Crystal record: Hf2TiS4Se2 (P3m1)

The starting structure is that of HfS2 (P-3m1), with 1/3 of the Hf replaced by Ti and 1/3 of the S replaced by Se in one ordered arrangement.

Structure relaxed by HSE06+D3 in the program VASP. Relaxed separately: r2SCAN+D3(BJ) (VASP) and the machine-learned potential PET-MAD-S 1.6+D3(BJ).

Computing times, on virtual CPUs of a shared Intel Xeon server
Method | k-points | One run
HSE06+D3 (VASP) | 4×4×1 | 15 min on 2 CPUs
r2SCAN+D3(BJ) (VASP) | 8×8×2 | 3.7 min on 1 CPU
r2SCANh (VASP) | 5×5×1 | 3.3 min on 4 CPUs
PET-MAD-S 1.6+D3(BJ) | n/a | under 1 s on 1 CPU
One run is the wall time to compute the 9-atom cell from scratch, at fixed geometry with those k-points, plus any analysis of its bands, orbitals and charges, which differs between methods. Semilocal runs correct the energies, forces and stresses of HSE06+D3 (VASP) for a coarse k-mesh, and a single run's time leaves them out.

The formation energy's elemental references include the S8 molecule. HSE06+D3 (VASP): In tests on layered crystals, this functional mostly had a layer's own lattice within 1%, but put the layers 2 to 3% too far apart. The HSE06+D3 k-mesh is coarse, which can put its gap about 0.05 eV off.

The crystal is trigonal (P3m1). Its primitive cell in POSCAR format:
Hf2TiS4Se2
1.0
3.5914 0 0
-1.7957 3.1102 0
0 0 18.214
S Ti Se Hf
4 1 2 2
Direct
0.6667 0.3333 0.2458
0.3333 0.6667 0.0742
0.6667 0.3333 0.5883
0.6667 0.3333 0.9295
0 0 0.0019
0.3333 0.6667 0.4137
0.3333 0.6667 0.7562
0 0 0.3239
0 0 0.6664

Band gap (eV): HSE06+D3 gives 0.73, r2SCAN+D3(BJ) gives 0.28
Formation energy (eV/atom): r2SCAN+D3(BJ) gives −1.648, PET-MAD-S 1.6+D3(BJ) gives −1.655
Volume per atom (Å³): HSE06+D3 gives 22.61, r2SCAN+D3(BJ) gives 22.10, PET-MAD-S 1.6+D3(BJ) gives 22.13
Bulk modulus (GPa): PET-MAD-S 1.6+D3(BJ) gives 38

In HSE06+D3 the gap is nearly direct; the valence edge is mainly Se p and S p; the conduction edge is mainly Ti d. LDA in the program GPAW disagrees on the band gap, giving 0.00 eV. Rev-vdW-DF2 in the program VASP disagrees on the band gap, giving 0.02 eV. mBJ in the program VASP has no result, as it failed a test of convergence.

At 0 K, PET-MAD-S 1.6+D3(BJ) finds it unstable, with imaginary vibration in a supercell of 36 atoms (down to 80i cm⁻¹).